Relaxed structures: Ge2SSe

In a sheet of Ge2SSe, every Ge atom was replaced by Cd, Sn or Pb. Each began in the structure of Ge2SSe, and the atoms and the in-plane lattice relaxed within its symmetry.

A sheet of Cd2SSe, unstable to distortion according to a learned potential, relaxed in PBE (CP2K):
4
Lattice="3.8874 0 0 0 3.8879 0 0 0 15.7001" pbc="T T F"
S 2.916 1.727 6.295
Cd 0.972 3.671 6.61
Cd 2.916 1.727 8.946
Se 0.972 3.671 9.423

A sheet of Sn2SSe, relaxed in PBE (CP2K):
4
Lattice="4.2143 0 0 0 4.4231 0 0 0 15.6629" pbc="T T F"
Sn 1.054 3.939 6.338
S 3.161 2.139 6.603
Se 1.054 4.325 9.054
Sn 3.161 1.878 9.207

A sheet of Pb2SSe, relaxed in PBE (CP2K):
4
Lattice="4.3494 0 0 0 4.3873 0 0 0 15.9265" pbc="T T F"
Pb 1.087 4.269 6.481
S 3.262 1.866 6.604
Pb 3.262 1.958 9.324
Se 1.087 4.089 9.307

A sheet of Sn2SSe, held on the lattice of Ge2SSe, relaxed in PBEsol (GPAW):
4
Lattice="3.8486 0 0 0 4.044 0 0 0 15.7275" pbc="T T F"
Sn 0.962 3.638 6.229
S 2.886 1.84 6.912
Se 0.962 3.904 8.895
Sn 2.886 1.847 9.537

A sheet of Sn2SSe, held on the lattice of Ge2SSe, relaxed in PBE (CP2K) (doubtful: it relaxed to a cell whose proportions differ from the given one's by over 8%):
4
Lattice="3.8247 0 0 0 4.4643 0 0 0 15.7275" pbc="T T F"
Sn 0.956 3.97 6.298
S 2.869 2.142 6.808
Se 0.956 4.373 9.02
Sn 2.869 1.911 9.449
